Relaxed structures: Co4AgCu3

A uniaxial stress strained Co4AgCu3 along [001]. Positive strain is tensile. The atoms and the rest of the lattice relaxed, so that the only stress is the imposed one.

Co4AgCu3 (I4/mmm), +0.8% uniaxial strain along [001], spin-polarized, relaxed in PBE (Quantum ESPRESSO) (doubtful):
{"group": "I4/mmm", "cell": {"a": 3.542, "c": 15.598}, "sites": [["Ag", "2a", 0, 0, 0], ["Co", "8g", 0, 0.5, 0.1308], ["Cu", "2b", 0, 0, 0.5], ["Cu", "4e", 0, 0, 0.25]]}

Co4AgCu3 (I4/mmm), +1.6% uniaxial strain along [001], spin-polarized, relaxed in PBE (Quantum ESPRESSO) (doubtful):
{"group": "I4/mmm", "cell": {"a": 3.536, "c": 15.721}, "sites": [["Ag", "2a", 0, 0, 0], ["Co", "8g", 0, 0.5, 0.1308], ["Cu", "2b", 0, 0, 0.5], ["Cu", "4e", 0, 0, 0.25]]}

Co4AgCu3 (I4/mmm), +2.4% uniaxial strain along [001], spin-polarized, relaxed in PBE (Quantum ESPRESSO) (doubtful):
{"group": "I4/mmm", "cell": {"a": 3.526, "c": 15.845}, "sites": [["Ag", "2a", 0, 0, 0], ["Co", "8g", 0, 0.5, 0.1308], ["Cu", "2b", 0, 0, 0.5], ["Cu", "4e", 0, 0, 0.2499]]}

Co4AgCu3 (I4/mmm), +2.4% uniaxial strain along [001], other dimensions held, spin-polarized, relaxed in PBE (Quantum ESPRESSO) (doubtful):
{"group": "I4/mmm", "cell": {"a": 3.552, "c": 15.845}, "sites": [["Ag", "2a", 0, 0, 0], ["Co", "8g", 0, 0.5, 0.1308], ["Cu", "2b", 0, 0, 0.5], ["Cu", "4e", 0, 0, 0.25]]}
